Crystal record: K2Mn5Sn3 (I4/mmm)

The starting structure is that of K2Mg5Sn3 (I4/mmm), with Mg replaced by Mn.

VASP relaxed the atoms and the lattice in PBE, with PBE PAW potentials (K_sv, Mn_pv, Sn_d), a 520 eV cutoff, Gaussian smearing of 0.1 eV and 6×6×6 k-points along the computed cell's own vectors. The spins are collinear and spin–orbit coupling is left out, so no moment has an orbital part. An atom's moment is the part within a sphere round it, so the atoms' moments needn't add up to the cell's. In a test, such moments on V to Ni lay typically 0.2 to 0.4 μB from measured ordered moments. In a test, a search of spin orders like the one below ended with antiparallel spins for three in four known antiferromagnets, and with parallel ones for seven in eight ferromagnets.

Computing times, on virtual CPUs of a shared server
Method | k-points | Work | Runs | Total CPU time
PBE (VASP) | 6×6×6 | 1 cell of 10 atoms, relaxed | 10 | 5.1 h
A total includes any relaxation, mostly from another method's geometry, and further runs for band edges, spin states, other properties or references, whose cells and meshes can differ.

The PBE formation energy is against the pure elements, each relaxed by the same method, and has no fitted corrections. In a test on known compounds, such values lay typically 0.05 eV per atom from measured enthalpies, and over 0.18 in one case of ten.

The crystal is tetragonal, I4/mmm (No. 139), with a = 4.674 Å, c = 22.372 Å. These and the sites are of the conventional cell, and the computed one has 10 atoms.

Element | Site | Position | Spin moment in PBE (μB)
K | 4e | 0, 0, 0.1927 | 0.00
Mn | 8g | 0, 1/2, 0.0643 | 3.59
Mn | 2b | 0, 0, 1/2 | −3.18
Sn | 2a | 0, 0, 0 | −0.17
Sn | 4e | 0, 0, 0.3694 | −0.06

Net spin moment of the 10-atom cell: PBE gives 11.73 μB
Formation energy: PBE gives 0.114 eV/atom
Volume: PBE gives 24.44 Å³ per atom

In PBE the state given has antiparallel spins that don't cancel, and no gap or one of under 0.1 eV. Its spins started with sizes of 4 μB on Mn. The crystal was first relaxed from a start with parallel spins, and two other patterns of signs were then tried at that geometry. The lower lay 31 meV per atom of Mn below the first state, so it was relaxed in its turn and is the one given. The first had parallel spins, with a net moment of 14.43 μB for this cell. An order that wasn't tried may lie lower. The relaxation kept the symmetry of the atoms and their starting spins. Any distortions of under 0.02 Å were then averaged out.

As the formation energy is positive, the crystal is unstable against its elements in this method.